HfSn2PtSe8 (P3m1)

The starting structure is that of PtSe2 (P-3m1), with 1/2 of the Pt replaced by Sn and 1/4 of the Pt replaced by Hf in one ordered arrangement.

r2SCAN+rVV10: meta-GGA DFT (VASP), gave the structure
HSE06: hybrid DFT (VASP), at the r2SCAN+rVV10 geometry
rev-vdW-DF2: plane-wave DFT (Quantum ESPRESSO), relaxed for itself

Computing times, on virtual CPUs of a shared Intel Xeon server
Method | k-points | One run
r2SCAN+rVV10 (VASP) | 9×9×1 | not given
rev-vdW-DF2 (Quantum ESPRESSO) | 9×9×1 | 5.2 min on 8 CPUs
r2SCAN (GPAW) | 9×9×1 | not given
mBEEF (VASP) | 9×9×1 | not given
r2SCAN0 (VASP) | 5×5×1 | not given
HSE06 (VASP) | 5×5×1 | not given
One run is the wall time to compute the 12-atom cell from scratch, at fixed geometry with those k-points, plus any analysis of its bands, orbitals and charges, which differs between methods.

Spin-orbit coupling is left out of the properties listed below, though the crystal holds Pt.

data_HfSn2PtSe8
_symmetry_space_group_name_H-M 'P3m1'
_symmetry_Int_Tables_number 156
_cell_length_a 3.778
_cell_length_b 3.778
_cell_length_c 24.17
_cell_angle_alpha 90
_cell_angle_beta 90
_cell_angle_gamma 120
loop_
_atom_site_label
_atom_site_fract_x
_atom_site_fract_y
_atom_site_fract_z
Se1 0.6667 0.3333 0.1766
Se2 0.3333 0.6667 0.053
Se3 0.6667 0.3333 0.4332
Se4 0.3333 0.6667 0.3044
Se5 0.6667 0.3333 0.6941
Se6 0.3333 0.6667 0.5651
Se7 0.6667 0.3333 0.9475
Se8 0.3333 0.6667 0.8262
Sn1 0 0 0.4991
Sn2 0 0 0.7601
Hf1 0 0 0.2405
Pt1 0 0 0.0002

Property | r2SCAN+rVV10 | HSE06 | rev-vdW-DF2
Band gap (eV) | 0.30 | 0.64 | 0.00
Formation energy (eV/atom) | −0.715 | n/a | −0.591
Volume per atom (Å³) | 24.90 | n/a | 24.69
Harmonic-mean electron mass (m_e) | 0.410 | n/a | n/a

In r2SCAN+rVV10 the valence edge is mainly Se p; the conduction edge is mainly Se p and Sn s. r2SCAN0 typically makes a semiconductor's gap 0.7 eV too wide. The hybrid r2SCAN0 in the program VASP disagrees on the band gap, giving 1.49 eV.